Computed properties of Ba2ZnGe (Fm-3m)

Ba2ZnGe was derived from Ba2ZnSn (Fm-3m) by replacing Sn by Ge.

How was it computed?
Our DFT code relaxed the cell in r2SCAN, with our DFT code's soft PAW datasets, plane waves to 500 eV, Gaussian smearing of 0.1 eV. A copy was also relaxed with PBEsol (GPAW), PBEsol+SOC (our DFT code) and the machine-learned potential SevenNet-0.

Computing times, on virtual CPUs of a shared Intel Xeon server
Method | k-points | One run
r2SCAN (our DFT code) | 8×8×8 | 48 s on 1 CPU
r2SCAN (GPAW) | 8×8×8 | not given
PBEsol (GPAW) | 8×8×8 | not given
PBEsol+SOC (our DFT code) | 8×8×8 | 83 s on 2 CPUs
MS1 (VASP) | 8×8×8 | not given
MS2 (GPAW) | 8×8×8 | not given
HSE06 (our DFT code) | 8×8×8 | 56 s on 6 CPUs
HSE12+SOC (our DFT code) | 8×8×8 | 4.5 min on 16 CPUs
SevenNet-0 | n/a | under 1 s on 1 CPU
One run is the wall time to compute the 4-atom cell from scratch, at fixed geometry with those k-points, plus any analysis of its bands, orbitals and charges, which differs between methods.

The density of states is a broadened average over interpolated bands, and can be 20% or more from the value at the Fermi level itself.

Where are the atoms?
The crystal is cubic (Fm-3m). Its primitive cell in extended XYZ format, in Å:
4
Lattice="0 4.0474 4.0474 4.0474 0 4.0474 4.0474 4.0474 0" pbc="T T T"
Zn 0 0 0
Ge 4.047 4.047 4.047
Ba 2.024 2.024 2.024
Ba 6.071 6.071 6.071

What is known of its stability?
At 0 K, r2SCAN finds no imaginary vibration at the zone centre, though SevenNet-0 finds it unstable, with imaginary vibration in a supercell of 32 atoms (down to 34i cm⁻¹).

What does the calculation predict?
Formation energy (eV/atom): r2SCAN gives −0.427, PBEsol gives −0.351, PBEsol+SOC gives −0.377, SevenNet-0 gives −0.359
Volume per atom (Å³): r2SCAN gives 33.15, PBEsol gives 31.61, PBEsol+SOC gives 31.21, SevenNet-0 gives 33.84
Bulk modulus (GPa): SevenNet-0 gives 20
Density of states at E_F (states/eV per atom): r2SCAN gives 0.09, PBEsol gives 0.15, PBEsol+SOC gives 0.15
Shear modulus (GPa): SevenNet-0 gives 8
Debye temperature from elasticity (K): SevenNet-0 gives 129

It has no band gap in r2SCAN. The hybrid HSE06 in our DFT code disagrees on the Debye temperature from elasticity, giving 205 K.